Crystal record: Y2ScInO6 (R-3)

Y2ScInO6 was built from Y2ScAlO6 (R-3; itself made from LaAlO3 by substitution) by replacing Al by In.

We optimised the atoms and lattice with plane-wave r2SCAN in VASP, keeping the symmetry. We then ran G0W0@HSE06 (VASP) on the result. For comparison we relaxed it with PBEsol (VASP).

Computing times, on virtual CPUs of a shared AMD EPYC server
Method | k-points | One run
r2SCAN (VASP) | 6×6×6 | 5.3 min on 2 CPUs
PBEsol (VASP) | 6×6×6 | 3.4 min on 1 CPU
mBJ (VASP) | 6×6×6 | 5.9 min on 2 CPUs
MN15-L (VASP) | 6×6×6 | 15 min on 8 CPUs
B1WC (VASP) | 3×3×3 | 6.7 min on 8 CPUs
G0W0@HSE06 (VASP) | 3×3×3 | 36 min on 16 CPUs
QSGW (VASP) | 2×2×2 | 43 min on 8 CPUs
G0W0+BSE (VASP) | 5×5×5 | 14 min on 16 CPUs
One run is the wall time to compute the 10-atom cell from scratch, at fixed geometry with those k-points, plus any analysis of its bands, orbitals and charges, which differs between methods. The time of a method with +BSE in its name includes its semilocal bands and screening, but not the run whose gap it borrows.

The G0W0@HSE06 gap is rough, as its basis and k-mesh aren't fully converged. Optical values are for the mean permittivity over polarisations, from direct transitions, broadened by 0.1 eV or more, and lack excitons, local fields and phonons. They have a k-mesh of their own (10×10×10), which can leave them a few per cent off. For G0W0@HSE06 they come from the transitions of r2SCAN, all moved by the difference between the direct gaps, which can jump by a few tenths of an eV where that gap changes its k-point or its bands. The onset of absorption is not the band gap. In tests on known crystals, it was typically 23% too low in PBEsol and 8% too low in r2SCAN. In tests on transparent crystals, the index at 589 nm was typically 11% too high in PBEsol and 6% too high in r2SCAN.

Property | Method and value
Band gap (eV) | r2SCAN gives 4.77, G0W0@HSE06 gives 6.12, PBEsol gives 4.10
Formation energy (eV/atom) | r2SCAN gives −3.314, PBEsol gives −3.092
Volume per atom (Å³) | r2SCAN gives 13.52, PBEsol gives 13.39
Onset of strong absorption (10 per μm), in eV | r2SCAN gives 5.51, G0W0@HSE06 gives 6.81, PBEsol gives 4.87
Reflectance at 589 nm (%) | r2SCAN gives 11.8, G0W0@HSE06 gives 10.0, PBEsol gives 13.9

In r2SCAN the gap is indirect; the valence edge is mainly O p. QSGW tends to overestimate gaps. The self-consistent QSGW in the program VASP gives a band gap of 6.90 eV. Excitons were added by the Bethe-Salpeter equation (G0W0+BSE, in VASP), on r2SCAN bands moved rigidly to the gap of G0W0@HSE06. In tests, such excitons' binding energies lay 10 to 90% above those of published calculations. The ions are held still. In a polar crystal their screening weakens the real binding, at times severalfold if it is well under 1 eV. The equation's k-mesh and limited bands can put its refractive index 5% off, or 10% near the absorption edge. Too narrow a borrowed gap puts the excitons too low by as much, and an index too high. In G0W0+BSE, the lowest direct exciton's binding energy is 0.57 eV, the lowest bright exciton's energy is 5.85 eV, the onset of strong absorption is 5.69 eV and the mean refractive index at 589 nm is 2.03. The binding energy counts from the smallest direct gap, and that exciton is bright.

At 0 K, the machine-learned potential SevenNet-l3i5+D3(BJ) finds no imaginary vibration in a supercell of 80 atoms.

data_Y2ScInO6
_symmetry_space_group_name_H-M 'R-3'
_symmetry_Int_Tables_number 148
_cell_length_a 5.661
_cell_length_b 5.661
_cell_length_c 14.615
_cell_angle_alpha 90
_cell_angle_beta 90
_cell_angle_gamma 120
loop_
_atom_site_label
_atom_site_fract_x
_atom_site_fract_y
_atom_site_fract_z
O1 0.0427 0.3165 0.0938
In1 0 0 0
Sc1 0 0 0.5
Y1 0 0 0.2142